Relaxed structures: YSc2N3

In YSc2N3, one N atom in 15 (site 1 of 2) was replaced by O, Si or S. All runs used one cell of 30 atoms, in which the atoms and the lattice relaxed.

YSc2N3 (C2/m), relaxed in PBE (Quantum ESPRESSO):
{"group": "C2/m", "cell": {"a": 5.709, "b": 9.867, "c": 3.279, "beta": 125.05}, "sites": [["N", "2d", 0, 0.5, 0.5], ["N", "4h", 0, 0.1759, 0.5], ["Sc", "4g", 0, 0.3315, 0], ["Y", "2a", 0, 0, 0]]}

O substituting for N (site 1 of 2) in YSc2N3 (C2/m), 1 in 15, relaxed in PBE (Quantum ESPRESSO):
30
Lattice="-4.9085 -2.3387 -4.9193 -4.9085 -2.3387 4.9193 -6.5447 4.6776 0" pbc="T T T"
Y -11.446 2.333 -4.91
Sc -9.817 0 -3.269
Sc -6.547 -0.007 -3.268
N -6.545 -2.339 -3.195
N -9.822 2.345 -3.19
Sc -8.182 -2.349 -1.656
Sc -4.908 -2.329 -1.656
N -11.452 -0.028 -1.731
N -8.182 0.028 -1.731
N -4.893 -0.007 -1.733
Sc -8.175 2.265 -1.653
N -9.81 -2.342 0.008
N -6.545 -2.339 0.019
Y -13.093 0.008 0.006
Y -9.817 0 0.007
Y -6.541 -0.007 0.006
Y -3.28 0.005 0.009
N -9.824 2.342 0.008
N -6.559 2.345 -0.007
Sc -8.219 -2.333 1.625
Sc -11.415 2.334 1.625
N -11.462 0.022 1.739
N -8.172 -0.022 1.739
N -4.903 -0.007 1.729
Sc -8.179 2.346 1.652
O -6.545 -2.339 3.201
N -9.833 2.346 3.187
Sc -9.817 0 3.265
Sc -6.551 0.074 3.266
N -8.166 -0.006 4.912

Si substituting for N (site 1 of 2) in YSc2N3 (C2/m), 1 in 15, spin-polarized, relaxed in PBE (Quantum ESPRESSO):
30
Lattice="-5.0045 -2.3451 -4.9879 -5.0045 -2.3451 4.9879 -6.7059 4.7605 0" pbc="T T T"
N -8.381 0.076 -4.968
Y -11.635 2.369 -4.878
Sc -10.029 0.042 -3.308
Sc -6.717 0.026 -3.298
N -6.676 -2.338 -3.242
N -10.057 2.381 -3.243
N -5.055 0.021 -1.763
Sc -8.321 -2.359 -1.668
Sc -5.031 -2.318 -1.668
N -8.355 0.028 -1.744
N -11.703 0.056 -1.744
Sc -8.316 2.215 -1.642
N -6.676 -2.338 -0.15
N -10.044 -2.315 0.005
Y -10.029 0.042 -0.004
N -10.014 2.399 0.005
N -6.672 2.353 0.02
Y -6.687 -0.024 0.065
Y -13.371 0.108 0.065
Y -3.418 0.061 0.11
Sc -8.601 -2.283 1.58
Sc -11.456 2.367 1.58
N -11.654 0.004 1.734
N -4.996 0.049 1.745
N -8.404 0.08 1.734
Sc -8.337 2.404 1.689
Si -6.676 -2.338 3.126
N -9.999 2.409 3.225
Sc -10.029 0.042 3.32
Sc -6.738 0.214 3.346

S substituting for N (site 1 of 2) in YSc2N3 (C2/m), 1 in 15, relaxed in PBE (Quantum ESPRESSO):
30
Lattice="-4.9768 -2.3543 -4.976 -4.9768 -2.3543 4.976 -6.6425 4.7228 0" pbc="T T T"
Y -11.538 2.339 -4.878
Sc -9.958 0.009 -3.3
Sc -6.657 -0.002 -3.303
N -6.636 -2.353 -3.232
N -9.958 2.335 -3.216
N -4.993 0.003 -1.758
Sc -8.277 -2.367 -1.667
Sc -4.996 -2.339 -1.667
N -11.62 0.005 -1.741
N -8.295 0.012 -1.741
Sc -8.282 2.2 -1.665
N -6.636 -2.353 -0.07
N -13.277 -2.332 0.008
N -9.964 -2.344 0.008
Y -13.274 0.036 0.025
Y -9.958 0.009 -0.001
Y -6.642 -0.019 0.025
N -6.638 2.349 0.008
N -9.952 2.361 0.008
Y -3.4 0.033 0.098
Sc -8.479 -2.317 1.577
Sc -11.436 2.334 1.577
N -11.602 0.003 1.74
N -8.314 0.015 1.74
Sc -8.282 2.373 1.673
N -4.981 0.037 1.76
S -6.636 -2.353 3.185
N -9.946 2.368 3.218
Sc -9.958 0.009 3.303
Sc -6.657 0.171 3.311
